Relaxed structures: PdNiSi2

Hydrostatic pressure was applied to PdNiSi2. The atoms and the lattice relaxed at each pressure.

PdNiSi2 (P4mm), at 1.5 GPa, relaxed in PBEsol (VASP):
{"group": "P4mm", "cell": {"a": 3.21, "c": 4.89}, "sites": [["Ni", "1b", 0.5, 0.5, 0.3278], ["Pd", "1a", 0, 0, 0.6542], ["Si", "1a", 0, 0, 0.162], ["Si", "1b", 0.5, 0.5, 0.8561]]}

PdNiSi2 (P4mm), at 3 GPa, relaxed in PBEsol (VASP):
{"group": "P4mm", "cell": {"a": 3.2, "c": 4.881}, "sites": [["Ni", "1b", 0.5, 0.5, 0.3281], ["Pd", "1a", 0, 0, 0.6538], ["Si", "1a", 0, 0, 0.1616], ["Si", "1b", 0.5, 0.5, 0.8565]]}

PdNiSi2 (P4mm), at 4.5 GPa, relaxed in PBEsol (VASP):
{"group": "P4mm", "cell": {"a": 3.19, "c": 4.872}, "sites": [["Ni", "1b", 0.5, 0.5, 0.3284], ["Pd", "1a", 0, 0, 0.6534], ["Si", "1a", 0, 0, 0.1613], ["Si", "1b", 0.5, 0.5, 0.8569]]}
